Mg2SnS4 (Cmc21)

Mg2SnS4 was derived from Mg2SiO4 (Cmc21) by replacing Si by Ge, then replacing Ge by Sn, then replacing O by S.

Method
VASP relaxed the cell in HSE06, with PBE PAW potentials (Mg, S, Sn_d), a 520 eV cutoff, Gaussian smearing of 0.02 eV, 25% exact exchange screened at 0.2 1/Å, and energies, forces and stresses corrected to twice the k-points along each axis by r2SCAN's change. That geometry also served for G0W0@HSE06 (VASP).

Computing times, on virtual CPUs of a shared Intel Xeon server
Method | k-points | One run
HSE06 (VASP) | 3×3×1 | 4.2 min on 8 CPUs
r2SCAN (VASP) | 8×8×2 | 3.6 min on 8 CPUs
rSCAN (VASP) | 8×8×2 | 8.7 min on 6 CPUs
MVS (VASP) | 8×8×2 | 5.3 min on 6 CPUs
r2SCAN0 (VASP) | 4×4×1 | 5.3 min on 16 CPUs
G0W0@HSE06 (VASP) | 4×4×1 | 2.3 h on 16 CPUs
evGW0@PBEsol (VASP) | 4×4×1 | 2.9 h on 16 CPUs
One run is the wall time to compute the 14-atom cell from scratch, at fixed geometry with those k-points, plus any analysis of its bands, orbitals and charges, which differs between methods. Semilocal runs correct the energies, forces and stresses of HSE06 (VASP) for a coarse k-mesh, and a single run's time leaves them out.

The G0W0@HSE06 k-mesh misses a band edge, which was reached by a step of 0.10 eV along the r2SCAN bands. The formation energy's elemental references include the S8 molecule. The HSE06 k-mesh is coarse, which can put its gap about 0.1 eV off.

Structure
The crystal is orthorhombic (Cmc21). Its primitive cell in POSCAR format:
Mg2SnS4
1.0
1.8457 -6.1649 0
1.8457 6.1649 0
0 0 12.4617
S Mg Sn
8 4 2
Direct
0.007 0.993 0.2372
0.993 0.007 0.7372
0.7379 0.2621 0.3498
0.2621 0.7379 0.8498
0.7075 0.2925 0.6177
0.2925 0.7075 0.1177
0.5442 0.4558 0.9898
0.4558 0.5442 0.4898
0.9239 0.0761 0.0496
0.0761 0.9239 0.5496
0.6538 0.3462 0.1634
0.3462 0.6538 0.6634
0.631 0.369 0.8078
0.369 0.631 0.3078

Stability
At 0 K, the machine-learned potential MACE-MPA-0 finds no imaginary vibration in a supercell of 56 atoms.

Properties
Property | HSE06 | G0W0@HSE06
Band gap (eV) | 1.58 | 2.07
Formation energy (eV/atom) | −0.989 | n/a
Volume per atom (Å³) | 20.26 | n/a

In HSE06 the gap is indirect. The self-consistent evGW0@PBEsol in the program VASP gives a band gap of 1.77 eV. Local-orbital LDA in the program SIESTA disagrees on the band gap, giving 0.41 eV. PBEsol in the program GPAW disagrees on the band gap, giving 0.62 eV.

Experiment
A sample of this composition has been made, with a cell that fits Pnma (Wu et al., 2015).